Relaxed structures: NbSSe

One point defect at a time was put into NbSSe: S vacancy; S-on-Se antisite. The perfect cell has 24 atoms. Its lattice was held, and the atoms relaxed.

A neutral S vacancy in NbSSe (P-6m2), 24-atom cell, relaxed in PBE+D3(BJ) (GPAW):
{"group": "P3m1", "cell": {"a": 6.714, "c": 12.206}, "sites": [["Nb", "1a", 0, 0, 0.0015], ["Nb", "1c", "2/3", "1/3", 0.5035], ["Nb", "3d", 0.001, 0.5005, 0.0013], ["Nb", "3d", 0.1825, 0.3649, 0.5014], ["S", "1a", 0, 0, 0.5901], ["S", "3d", 0.002, 0.501, 0.6321], ["S", "3d", 0.5027, 0.0053, 0.3723], ["Se", "1c", "2/3", "1/3", 0.1403], ["Se", "1c", "2/3", "1/3", 0.8621], ["Se", "3d", 0.1666, 0.3331, 0.8617], ["Se", "3d", 0.1666, 0.3332, 0.1407]]}

A neutral S-on-Se antisite in NbSSe (P-6m2), 24-atom cell, relaxed in PBE+D3(BJ) (GPAW):
{"group": "P3m1", "cell": {"a": 6.714, "c": 12.206}, "sites": [["Nb", "1a", 0, 0, 0.5011], ["Nb", "1b", "1/3", "2/3", 0.9981], ["Nb", "3d", 0.3286, 0.1643, 0.9977], ["Nb", "3d", 0.5005, 0.001, 0.5005], ["S", "1a", 0, 0, 0.8724], ["S", "1b", "1/3", "2/3", 0.3745], ["S", "1b", "1/3", "2/3", 0.6264], ["S", "3d", 0.333, 0.1665, 0.3742], ["S", "3d", 0.3332, 0.1666, 0.6271], ["Se", "1a", 0, 0, 0.1408], ["Se", "3d", 0.5001, 0.0002, 0.8588], ["Se", "3d", 0.5003, 0.0005, 0.1373]]}
